Relaxed structures: InAl4P3As2

Films of InAl4P3As2 with (100) faces were cut to different thicknesses. Each has the bulk's composition, and bare surfaces. Indices refer to the conventional cell of the ordered crystal (Imm2). On the tetragonal axes of the simpler crystal in which P and As aren't told apart, (100) is of the type {100}. The in-plane lattice was held at the bulk's, and all atoms relaxed.

The (100) surface of InAl4P3As2 (Imm2), 4.0 Å film, relaxed in PBEsol (VASP):
20
Lattice="3.9884 0 0 0 28.1396 0 0 0 14.9881" pbc="T T F"
As 0 9.421 6.237
As 0 15.34 6.188
P 0 20.748 6.31
P 0 26.714 6.296
P 0 3.995 6.391
Al 1.994 14.414 7.224
Al 1.994 19.891 7.217
Al 1.994 3.129 7.295
Al 1.994 8.485 7.269
In 1.994 25.595 7.264
In 0 11.526 7.724
Al 0 17.199 7.693
Al 0 22.555 7.719
Al 0 0.344 7.764
Al 0 5.821 7.771
P 1.994 18.065 8.597
P 1.994 6.678 8.678
P 1.994 12.644 8.692
As 1.994 1.27 8.8
As 1.994 23.491 8.751

The (100) surface of InAl4P3As2 (Imm2), 6.0 Å film, relaxed in PBEsol (VASP):
30
Lattice="3.9884 0 0 0 28.1396 0 0 0 16.9761" pbc="T T F"
As 0 9.707 6.121
As 0 15.535 6.252
P 0 26.959 6.323
P 0 4.338 6.37
P 0 20.92 6.367
In 1.994 25.565 6.82
Al 1.994 3.213 6.899
Al 1.994 8.527 6.851
Al 1.994 14.326 6.912
Al 1.994 19.807 6.92
As 1.994 1.336 8.488
Al 0 5.456 8.488
P 1.994 6.822 8.488
In 0 10.968 8.488
P 1.994 12.574 8.488
Al 0 16.665 8.488
P 1.994 18.036 8.488
Al 0 22.04 8.488
As 1.994 23.516 8.488
Al 0 27.992 8.488
Al 1.994 3.213 10.078
Al 1.994 8.527 10.126
Al 1.994 14.326 10.064
Al 1.994 19.807 10.056
In 1.994 25.565 10.156
P 0 4.338 10.606
P 0 20.92 10.609
As 0 15.535 10.724
P 0 26.959 10.653
As 0 9.707 10.855

The (100) surface of InAl4P3As2 (Imm2), 8.0 Å film, relaxed in PBEsol (VASP):
40
Lattice="3.9884 0 0 0 28.1396 0 0 0 18.9642" pbc="T T F"
P 0 27.071 6.016
P 0 20.769 6.111
As 0 9.686 6.41
As 0 15.366 6.383
P 0 4.537 6.49
In 1.994 25.722 6.621
Al 1.994 19.771 6.857
Al 1.994 3.414 7.03
Al 1.994 8.576 7.262
Al 1.994 14.298 7.266
Al 0 22.163 8.007
As 1.994 23.598 8.096
Al 0 28.116 8.126
As 1.994 1.41 8.389
Al 0 16.754 8.413
P 1.994 18.096 8.481
Al 0 5.554 8.613
In 0 11.063 8.663
P 1.994 6.876 8.871
P 1.994 12.626 8.893
P 0 20.946 10.093
P 0 26.696 10.072
In 1.994 25.133 10.301
Al 1.994 19.624 10.351
P 0 4.026 10.483
Al 1.994 2.684 10.551
As 0 15.48 10.575
Al 1.994 14.046 10.838
As 0 9.528 10.868
Al 1.994 8.093 10.958
Al 0 0.228 11.698
Al 0 22.646 11.702
Al 0 17.484 11.934
Al 0 5.701 12.108
In 0 11.652 12.343
P 1.994 18.607 12.474
As 1.994 1.296 12.581
As 1.994 23.756 12.554
P 1.994 6.699 12.853
P 1.994 13.002 12.948
